Relaxed structures: Nb2CSn

In Nb2CSn, every Sn atom was replaced by Ge, In or Pb. Each began in the structure of Nb2CSn, and the atoms and the lattice relaxed within its symmetry.

Nb2CGe (P63/mmc), held on the lattice of Nb2CSn, relaxed in r2SCAN:
{"group": "P6_3/mmc", "cell": {"a": 3.266, "c": 13.776}, "sites": [["C", "2a", 0, 0, 0], ["Ge", "2d", "1/3", "2/3", 0.75], ["Nb", "4f", "1/3", "2/3", 0.087]]}

Nb2CGe (P63/mmc), held on the lattice of Nb2CSn, relaxed in PBEsol:
{"group": "P6_3/mmc", "cell": {"a": 3.232, "c": 13.752}, "sites": [["C", "2a", 0, 0, 0], ["Ge", "2d", "1/3", "2/3", 0.75], ["Nb", "4f", "1/3", "2/3", 0.0869]]}
